Crystal record: Bi2CrAlO6 (R3)

This crystal was modelled from Bi2CrGaO6 (R3) by replacing Ga by Al.

The geometry is from HSE06 (our DFT code, 420 eV cutoff) under symmetry constraints. Values from r2SCAN (our DFT code) follow a separate relaxation.

Computing times, on virtual CPUs of a shared Intel Xeon server
Method | k-points | One run
HSE06 (our DFT code) | 3×3×3 | 3.7 min on 1 CPU
r2SCAN (our DFT code) | 5×5×5 | 3.1 min on 1 CPU
TM (VASP) | 5×5×5 | not given
r2SCAN+rVV10 (our DFT code) | 5×5×5 | 2.7 min on 1 CPU
B3PW91 (VASP) | 3×3×3 | not given
PBEsol+DMFT (w2dynamics) | 8×8×8 | not given
One run is the wall time to compute the 10-atom cell from scratch, at fixed geometry with those k-points, plus any analysis of its bands, orbitals and charges, which differs between methods. Semilocal runs correct the energies, forces and stresses of HSE06 (our DFT code) for a coarse k-mesh, and a single run's time leaves them out. DMFT's k-points and times are for primitive cells, which can have fewer atoms, and one run covers its bands and all the iterations of its loop.

Spin-orbit coupling is left out of the properties listed below, though the crystal holds Bi. The HSE06 k-mesh is coarse, which can put its gap about 0.05 eV off. Bulk Bi2CrAlO6 was computed with parallel spins. At its relaxed geometry under PBEsol, the lower of two antiparallel starts ends within 15 meV per magnetic atom, so the true order is left open.

Property | Method and value
Band gap (eV) | HSE06 gives 3.56, r2SCAN gives 2.22
Formation energy (eV/atom) | HSE06 gives −1.888, r2SCAN gives −2.047
Spin moment per atom (μB) | HSE06 gives 0.30, r2SCAN gives 0.30
Volume per atom (Å³) | HSE06 gives 11.52, r2SCAN gives 11.53

Local-orbital AM05 in the program SIESTA disagrees on the band gap, giving 1.12 eV. PBEsol in our DFT code disagrees on the band gap, giving 1.13 eV. Dynamical mean-field theory (PBEsol+DMFT in w2dynamics; U = 5.7 eV and J = 0.7 eV on Cr d; a static U of 8 eV on O p) describes the paramagnet at 600 K. Such results depend on U and J, and a gap is typically 0.6 eV off. The paramagnet is an insulator, whose states are 74% Cr d just below the gap and 44% just above. It has a gap of about 2.8 eV and unscreened d moments of up to 2.9 μB.

At 0 K, HSE06 finds no imaginary vibration at the zone centre.

The crystal is trigonal (R3). Its primitive cell in JSON:
{"lattice_angstrom": [[2.7183, 1.5694, 4.5018], [-2.7183, 1.5694, 4.5018], [0.0, -3.1388, 4.5018]], "species": ["O", "O", "O", "O", "O", "O", "Cr", "Al", "Bi", "Bi"], "fractional": [[0.0516, 0.4904, 0.589], [0.4904, 0.589, 0.0516], [0.589, 0.0516, 0.4904], [0.9789, 0.5613, 0.0827], [0.5613, 0.0827, 0.9789], [0.0827, 0.9789, 0.5613], [0.2812, 0.2812, 0.2812], [0.7792, 0.7792, 0.7792], [0.0002, 0.0002, 0.0002], [0.5016, 0.5016, 0.5016]]}